Computed properties of K2ZrWS6 (P4/mmm)

K2ZrWS6 was derived from K2ZrWO6 (P4/mmm; itself made from KTaO3 by substitution) by replacing O by S.

Structure relaxed by PBEsol in the program Quantum ESPRESSO. Relaxed separately: the machine-learned potential PET-MAD-S 1.6.

Computing times, on virtual CPUs of a shared server
Method | k-points | One run
PBEsol (Quantum ESPRESSO) | 6×6×3 | 2.4 min on 8 CPUs
r2SCAN (VASP) | 6×6×3 | not given
PET-MAD-S 1.6 | n/a | under 1 s on 1 CPU
One run is the wall time to compute the 10-atom cell from scratch, at fixed geometry with those k-points, plus any analysis of its bands, orbitals and charges, which differs between methods.

A machine-learned potential finds that this structure, once disturbed, distorts and gains at least 129 meV per atom. The density of states is a broadened average over interpolated bands, and can be 20% or more from the value at the Fermi level itself. The formation energy's elemental references include the S8 molecule.

The crystal is tetragonal (P4/mmm). Its primitive cell in extended XYZ format, in Å:
10
Lattice="0 0 4.8549 -4.8549 0 0 0 -9.6861 0" pbc="T T T"
S 0 0 2.427
S -2.427 0 0
S 0 -2.312 0
S 0 -4.843 2.427
S -2.427 -4.843 0
S 0 -7.374 0
K -2.427 -2.437 2.427
K -2.427 -7.249 2.427
Zr 0 -4.843 0
W 0 0 0

At 0 K, PET-MAD-S 1.6 finds it unstable, with imaginary vibration at the zone centre (down to 150i cm⁻¹).

Property | Method and value
Formation energy (eV/atom) | PBEsol gives −0.944
Volume per atom (Å³) | PBEsol gives 22.83, PET-MAD-S 1.6 gives 23.30
Bulk modulus (GPa) | PET-MAD-S 1.6 gives 79
Density of states at E_F (states/eV per atom) | PBEsol gives 0.38

It has no band gap in PBEsol, and the states at the Fermi level are mainly S p.